Monoclinic Sb2Ga3As5 from first principles

Sb2Ga3As5 was built from In2Ga3As5 (R3m; itself made from GaAs by substitution) by replacing In by Sb.

How was it computed?
VASP relaxed the cell in PBE, with PBE PAW potentials (Ga_d, As, Sb), a 450 eV cutoff, Gaussian smearing of 0.1 eV. A copy was also relaxed with the machine-learned potential MACE-MPA-0.

Computing times, on virtual CPUs of a shared server
Method | k-points | One run
PBE (VASP) | 8×8×8 | 3.1 min on 8 CPUs
r2SCAN+rVV10 (VASP) | 8×8×8 | 12 min on 16 CPUs
MACE-MPA-0 | n/a | under 1 s on 1 CPU
One run is the wall time to compute the 10-atom cell from scratch, at fixed geometry with those k-points, plus any analysis of its bands, orbitals and charges, which differs between methods.

An atom moved by 1.3 Å as the cell relaxed, so its bonds may not be those that it was built with. The cell's proportions changed by 29% as it relaxed. A machine-learned potential finds that this structure, once disturbed, distorts and gains at least 20 meV per atom. The density of states is a broadened average over interpolated bands, and can be 20% or more from the value at the Fermi level itself.

Where are the atoms?
Monoclinic, Cm (No. 8), with a = 6.945 Å, b = 4.044 Å, c = 18.496 Å, β = 92.1°
Ga 2a (0.968, 0, 0.9999), 2a (0.285, 0, 0.8186), 2a (0.644, 0, 0.1811)
As 2a (0.955, 0, 0.8627), 2a (0.265, 0, 0.6801), 2a (0.258, 0, 0.4567), 2a (0.315, 0, 0.2298), 2a (0.638, 0, 0.0441)
Sb 2a (0.592, 0, 0.6013), 2a (0.581, 0, 0.3756)

What does the calculation predict?
Property | PBE | MACE-MPA-0
Formation energy (eV/atom) | −0.112 | −0.139
Volume per atom (Å³) | 25.96 | 26.68
Density of states at E_F (states/eV per atom) | 0.25 | n/a

It has no band gap in PBE, and the states at the Fermi level are mainly As p and Sb p. Local-orbital LDA in the program CP2K disagrees on the volume per atom, giving 23.95 Å³.

What is known of its stability?
At 0 K, MACE-MPA-0 finds a vibration that is very soft or unstable.